Relaxed structures: MoSeTe

Biaxial strain was applied to MoSeTe in the (100) plane. Positive strain is tensile. Indices refer to the conventional cell of the ordered crystal (Cm). On the hexagonal axes of the simpler crystal in which Se and Te aren't told apart, (100) is of the type {0001}. The atoms and the rest of the lattice relaxed, so that the only stress is the imposed one.

MoSeTe (Cm), relaxed in r2SCAN+rVV10 (VASP):
{"group": "Cm", "cell": {"a": 28.085, "b": 3.424, "c": 5.925, "beta": 101.35}, "sites": [["Mo", "2a", 0.1275, 0, 0.7969], ["Mo", "2a", 0.1277, 0.5, 0.3076], ["Mo", "2a", 0.3754, 0.5, 0.1948], ["Mo", "2a", 0.3756, 0, 0.7066], ["Se", "2a", 0.0684, 0, 0.4129], ["Se", "2a", 0.1853, 0.5, 0.0235], ["Se", "2a", 0.1872, 0, 0.5234], ["Se", "2a", 0.4341, 0, 0.0898], ["Te", "2a", 0.0605, 0.5, 0.9078], ["Te", "2a", 0.3071, 0, 0.971], ["Te", "2a", 0.3093, 0.5, 0.4715], ["Te", "2a", 0.4419, 0.5, 0.5942]]}

MoSeTe (Cm), relaxed in rev-vdW-DF2 (VASP):
{"group": "Cm", "cell": {"a": 27.844, "b": 3.417, "c": 5.911, "beta": 101.42}, "sites": [["Mo", "2a", 0.1276, 0, 0.7971], ["Mo", "2a", 0.1277, 0.5, 0.3076], ["Mo", "2a", 0.3754, 0.5, 0.1947], ["Mo", "2a", 0.3756, 0, 0.7065], ["Se", "2a", 0.0672, 0, 0.4117], ["Se", "2a", 0.1865, 0.5, 0.0246], ["Se", "2a", 0.1883, 0, 0.5246], ["Se", "2a", 0.4354, 0, 0.091], ["Te", "2a", 0.0593, 0.5, 0.9069], ["Te", "2a", 0.3059, 0, 0.9698], ["Te", "2a", 0.308, 0.5, 0.4703], ["Te", "2a", 0.4431, 0.5, 0.5952]]}

MoSeTe (Cm), relaxed in LDA (CP2K):
{"group": "Cm", "cell": {"a": 27.506, "b": 3.389, "c": 5.857, "beta": 101.31}, "sites": [["Mo", "2a", 0.128, 0, 0.7984], ["Mo", "2a", 0.1282, 0.5, 0.3093], ["Mo", "2a", 0.3751, 0.5, 0.1929], ["Mo", "2a", 0.3753, 0, 0.7055], ["Se", "2a", 0.0679, 0, 0.4142], ["Se", "2a", 0.1867, 0.5, 0.025], ["Se", "2a", 0.1887, 0, 0.5255], ["Se", "2a", 0.4348, 0, 0.0886], ["Te", "2a", 0.0594, 0.5, 0.9087], ["Te", "2a", 0.3053, 0, 0.9689], ["Te", "2a", 0.3076, 0.5, 0.4697], ["Te", "2a", 0.4431, 0.5, 0.5933]]}

MoSeTe (Cm), -0.5% biaxial strain in the (100) plane, relaxed in r2SCAN+rVV10 (VASP):
{"group": "Cm", "cell": {"a": 28.144, "b": 3.407, "c": 5.896, "beta": 101.26}, "sites": [["Mo", "2a", 0.1276, 0, 0.7973], ["Mo", "2a", 0.1277, 0.5, 0.3075], ["Mo", "2a", 0.3754, 0.5, 0.1948], ["Mo", "2a", 0.3756, 0, 0.7061], ["Se", "2a", 0.0684, 0, 0.4131], ["Se", "2a", 0.1854, 0.5, 0.0237], ["Se", "2a", 0.1872, 0, 0.5237], ["Se", "2a", 0.4342, 0, 0.0896], ["Te", "2a", 0.0604, 0.5, 0.908], ["Te", "2a", 0.3071, 0, 0.9708], ["Te", "2a", 0.3092, 0.5, 0.4713], ["Te", "2a", 0.442, 0.5, 0.594]]}

MoSeTe (Cm), -0.5% biaxial strain in the (100) plane, relaxed in rev-vdW-DF2 (VASP):
{"group": "Cm", "cell": {"a": 27.911, "b": 3.4, "c": 5.881, "beta": 101.32}, "sites": [["Mo", "2a", 0.1276, 0, 0.7974], ["Mo", "2a", 0.1277, 0.5, 0.3075], ["Mo", "2a", 0.3754, 0.5, 0.1948], ["Mo", "2a", 0.3756, 0, 0.7061], ["Se", "2a", 0.0672, 0, 0.4119], ["Se", "2a", 0.1866, 0.5, 0.0247], ["Se", "2a", 0.1884, 0, 0.5247], ["Se", "2a", 0.4354, 0, 0.0908], ["Te", "2a", 0.0592, 0.5, 0.907], ["Te", "2a", 0.3059, 0, 0.9697], ["Te", "2a", 0.3079, 0.5, 0.4702], ["Te", "2a", 0.4432, 0.5, 0.5951]]}

MoSeTe (Cm), -0.5% biaxial strain in the (100) plane, relaxed in LDA (CP2K):
{"group": "Cm", "cell": {"a": 27.578, "b": 3.372, "c": 5.828, "beta": 101.22}, "sites": [["Mo", "2a", 0.128, 0, 0.7987], ["Mo", "2a", 0.1282, 0.5, 0.3093], ["Mo", "2a", 0.3751, 0.5, 0.193], ["Mo", "2a", 0.3753, 0, 0.7052], ["Se", "2a", 0.0679, 0, 0.4143], ["Se", "2a", 0.1868, 0.5, 0.0251], ["Se", "2a", 0.1887, 0, 0.5256], ["Se", "2a", 0.4348, 0, 0.0885], ["Te", "2a", 0.0593, 0.5, 0.9088], ["Te", "2a", 0.3052, 0, 0.9687], ["Te", "2a", 0.3075, 0.5, 0.4696], ["Te", "2a", 0.4431, 0.5, 0.5932]]}

MoSeTe (Cm), -1% biaxial strain in the (100) plane, relaxed in r2SCAN+rVV10 (VASP):
{"group": "Cm", "cell": {"a": 28.217, "b": 3.39, "c": 5.866, "beta": 101.15}, "sites": [["Mo", "2a", 0.1276, 0, 0.7976], ["Mo", "2a", 0.1277, 0.5, 0.3075], ["Mo", "2a", 0.3754, 0.5, 0.1949], ["Mo", "2a", 0.3755, 0, 0.7058], ["Se", "2a", 0.0684, 0, 0.4133], ["Se", "2a", 0.1855, 0.5, 0.0237], ["Se", "2a", 0.1873, 0, 0.5237], ["Se", "2a", 0.4342, 0, 0.0894], ["Te", "2a", 0.0604, 0.5, 0.9082], ["Te", "2a", 0.307, 0, 0.9708], ["Te", "2a", 0.309, 0.5, 0.4712], ["Te", "2a", 0.4421, 0.5, 0.5939]]}

MoSeTe (Cm), -1% biaxial strain in the (100) plane, relaxed in rev-vdW-DF2 (VASP):
{"group": "Cm", "cell": {"a": 27.978, "b": 3.383, "c": 5.851, "beta": 101.22}, "sites": [["Mo", "2a", 0.1276, 0, 0.7977], ["Mo", "2a", 0.1277, 0.5, 0.3074], ["Mo", "2a", 0.3754, 0.5, 0.195], ["Mo", "2a", 0.3755, 0, 0.7059], ["Se", "2a", 0.0672, 0, 0.412], ["Se", "2a", 0.1867, 0.5, 0.0248], ["Se", "2a", 0.1884, 0, 0.5248], ["Se", "2a", 0.4354, 0, 0.0907], ["Te", "2a", 0.0592, 0.5, 0.9071], ["Te", "2a", 0.3058, 0, 0.9697], ["Te", "2a", 0.3078, 0.5, 0.4701], ["Te", "2a", 0.4432, 0.5, 0.595]]}

MoSeTe (Cm), -1% biaxial strain in the (100) plane, relaxed in LDA (CP2K):
{"group": "Cm", "cell": {"a": 27.654, "b": 3.355, "c": 5.799, "beta": 101.11}, "sites": [["Mo", "2a", 0.1281, 0, 0.799], ["Mo", "2a", 0.1282, 0.5, 0.3092], ["Mo", "2a", 0.3751, 0.5, 0.1931], ["Mo", "2a", 0.3753, 0, 0.7049], ["Se", "2a", 0.0679, 0, 0.4145], ["Se", "2a", 0.1869, 0.5, 0.0252], ["Se", "2a", 0.1887, 0, 0.5257], ["Se", "2a", 0.4348, 0, 0.0883], ["Te", "2a", 0.0593, 0.5, 0.909], ["Te", "2a", 0.3052, 0, 0.9687], ["Te", "2a", 0.3074, 0.5, 0.4695], ["Te", "2a", 0.4432, 0.5, 0.5931]]}

MoSeTe (Cm), -1.5% biaxial strain in the (100) plane, relaxed in r2SCAN+rVV10 (VASP):
{"group": "Cm", "cell": {"a": 28.282, "b": 3.373, "c": 5.836, "beta": 101.07}, "sites": [["Mo", "2a", 0.1276, 0, 0.7979], ["Mo", "2a", 0.1277, 0.5, 0.3074], ["Mo", "2a", 0.3753, 0.5, 0.195], ["Mo", "2a", 0.3755, 0, 0.7055], ["Se", "2a", 0.0684, 0, 0.4134], ["Se", "2a", 0.1856, 0.5, 0.0239], ["Se", "2a", 0.1873, 0, 0.5239], ["Se", "2a", 0.4342, 0, 0.0893], ["Te", "2a", 0.0603, 0.5, 0.9082], ["Te", "2a", 0.307, 0, 0.9706], ["Te", "2a", 0.3089, 0.5, 0.471], ["Te", "2a", 0.4421, 0.5, 0.5939]]}

MoSeTe (Cm), -1.5% biaxial strain in the (100) plane, relaxed in rev-vdW-DF2 (VASP):
{"group": "Cm", "cell": {"a": 28.045, "b": 3.366, "c": 5.822, "beta": 101.13}, "sites": [["Mo", "2a", 0.1277, 0, 0.798], ["Mo", "2a", 0.1278, 0.5, 0.3073], ["Mo", "2a", 0.3754, 0.5, 0.1951], ["Mo", "2a", 0.3755, 0, 0.7055], ["Se", "2a", 0.0672, 0, 0.4121], ["Se", "2a", 0.1868, 0.5, 0.0249], ["Se", "2a", 0.1885, 0, 0.5249], ["Se", "2a", 0.4355, 0, 0.0906], ["Te", "2a", 0.0591, 0.5, 0.9072], ["Te", "2a", 0.3057, 0, 0.9695], ["Te", "2a", 0.3076, 0.5, 0.47], ["Te", "2a", 0.4433, 0.5, 0.595]]}

MoSeTe (Cm), -1.5% biaxial strain in the (100) plane, relaxed in LDA (CP2K):
{"group": "Cm", "cell": {"a": 27.728, "b": 3.338, "c": 5.77, "beta": 101.01}, "sites": [["Mo", "2a", 0.1281, 0, 0.7994], ["Mo", "2a", 0.1282, 0.5, 0.3091], ["Mo", "2a", 0.3751, 0.5, 0.1931], ["Mo", "2a", 0.3752, 0, 0.7045], ["Se", "2a", 0.0679, 0, 0.4147], ["Se", "2a", 0.187, 0.5, 0.0253], ["Se", "2a", 0.1888, 0, 0.5258], ["Se", "2a", 0.4348, 0, 0.0881], ["Te", "2a", 0.0593, 0.5, 0.9092], ["Te", "2a", 0.3051, 0, 0.9685], ["Te", "2a", 0.3072, 0.5, 0.4693], ["Te", "2a", 0.4432, 0.5, 0.5929]]}

MoSeTe (Cm), -1.5% biaxial strain in the (100) plane, other dimensions held, relaxed in r2SCAN+rVV10 (VASP):
{"group": "Cm", "cell": {"a": 28.059, "b": 3.373, "c": 5.836, "beta": 101.19}, "sites": [["Mo", "2a", 0.1275, 0, 0.7974], ["Mo", "2a", 0.1277, 0.5, 0.3072], ["Mo", "2a", 0.3754, 0.5, 0.1952], ["Mo", "2a", 0.3756, 0, 0.706], ["Se", "2a", 0.0678, 0, 0.4123], ["Se", "2a", 0.1859, 0.5, 0.0242], ["Se", "2a", 0.1877, 0, 0.5241], ["Se", "2a", 0.4348, 0, 0.0904], ["Te", "2a", 0.0598, 0.5, 0.9073], ["Te", "2a", 0.3065, 0, 0.9703], ["Te", "2a", 0.3085, 0.5, 0.4707], ["Te", "2a", 0.4427, 0.5, 0.5948]]}

MoSeTe (Cm), -1.5% biaxial strain in the (100) plane, other dimensions held, relaxed in rev-vdW-DF2 (VASP):
{"group": "Cm", "cell": {"a": 27.825, "b": 3.366, "c": 5.822, "beta": 101.21}, "sites": [["Mo", "2a", 0.1276, 0, 0.7975], ["Mo", "2a", 0.1277, 0.5, 0.3071], ["Mo", "2a", 0.3755, 0.5, 0.1953], ["Mo", "2a", 0.3756, 0, 0.7061], ["Se", "2a", 0.0666, 0, 0.4113], ["Se", "2a", 0.1872, 0.5, 0.025], ["Se", "2a", 0.1889, 0, 0.5249], ["Se", "2a", 0.4361, 0, 0.0914], ["Te", "2a", 0.0586, 0.5, 0.9065], ["Te", "2a", 0.3053, 0, 0.9695], ["Te", "2a", 0.3072, 0.5, 0.4699], ["Te", "2a", 0.4438, 0.5, 0.5956]]}

MoSeTe (Cm), -1.5% biaxial strain in the (100) plane, other dimensions held, relaxed in LDA (CP2K):
{"group": "Cm", "cell": {"a": 27.491, "b": 3.338, "c": 5.77, "beta": 101.13}, "sites": [["Mo", "2a", 0.128, 0, 0.7989], ["Mo", "2a", 0.1282, 0.5, 0.3089], ["Mo", "2a", 0.3752, 0.5, 0.1933], ["Mo", "2a", 0.3753, 0, 0.705], ["Se", "2a", 0.0673, 0, 0.4137], ["Se", "2a", 0.1874, 0.5, 0.0256], ["Se", "2a", 0.1892, 0, 0.526], ["Se", "2a", 0.4355, 0, 0.0891], ["Te", "2a", 0.0587, 0.5, 0.9084], ["Te", "2a", 0.3046, 0, 0.9682], ["Te", "2a", 0.3068, 0.5, 0.469], ["Te", "2a", 0.4438, 0.5, 0.5937]]}
